SrCaC2As4 (Pmmm)

This crystal was derived from CaCN2 (R-3m) by making a 1 + 1 superlattice of Ca and Sr (11-20) planes, then replacing N by As.

We optimised the atoms and lattice with plane-wave r2SCAN in our DFT code, keeping the symmetry. For comparison we relaxed it with LDA (GPAW) and revPBE+D3(BJ) (Quantum ESPRESSO).

Computing times, on virtual CPUs of a shared Intel Xeon (Granite Rapids) server
Method | k-points | One run
r2SCAN (our DFT code) | 9×7×6 | 4.1 min on 1 CPU
r2SCAN (VASP) | 9×7×6 | not given
LDA (GPAW) | 9×7×6 | not given
revPBE+D3(BJ) (Quantum ESPRESSO) | 9×7×6 | not given
r2SCAN+SOC (our DFT code) | 9×7×6 | 2.9 min on 16 CPUs
One run is the wall time to compute the 8-atom cell from scratch, at fixed geometry with those k-points, plus any analysis of its bands, orbitals and charges, which differs between methods.

An atom moved by 0.9 Å as the cell relaxed, so its bonds may not be those that it was built with. The cell's proportions changed by 92% as it relaxed. The density of states is a broadened average over interpolated bands, and can be 20% or more from the value at the Fermi level itself. The orbitals' densities at the program's own Fermi level add up to more than the r2SCAN density of states. Two such values in three are over 10% too low, and some by half. The formation energy's elemental references include diamond-cubic C.

Formation energy (eV/atom): r2SCAN gives −0.040, LDA gives 0.180
Volume per atom (Å³): r2SCAN gives 26.97, LDA gives 24.72, revPBE+D3(BJ) gives 25.55
Density of states at E_F (states/eV per atom): r2SCAN gives 0.10, LDA gives 0.20, revPBE+D3(BJ) gives 0.17

It has no band gap in r2SCAN, and the states at the Fermi level are mainly As p and C p. The machine-learned potential MACE-MPA-0 has no result, as it relaxes the crystal to another structure.

At 0 K, local-orbital PBE in the program CP2K finds it unstable, with imaginary vibration at the zone centre (down to 30i cm⁻¹).

data_SrCaC2As4
_symmetry_space_group_name_H-M 'Pmmm'
_symmetry_Int_Tables_number 47
_cell_length_a 5.556
_cell_length_b 5.566
_cell_length_c 6.978
_cell_angle_alpha 90
_cell_angle_beta 90
_cell_angle_gamma 90
loop_
_atom_site_label
_atom_site_fract_x
_atom_site_fract_y
_atom_site_fract_z
C1 0.5 0 0
C2 0 0.5 0.5
As1 0.5 0 0.2526
As2 0 0.5 0.249
Sr1 0 0 0
Ca1 0.5 0.5 0.5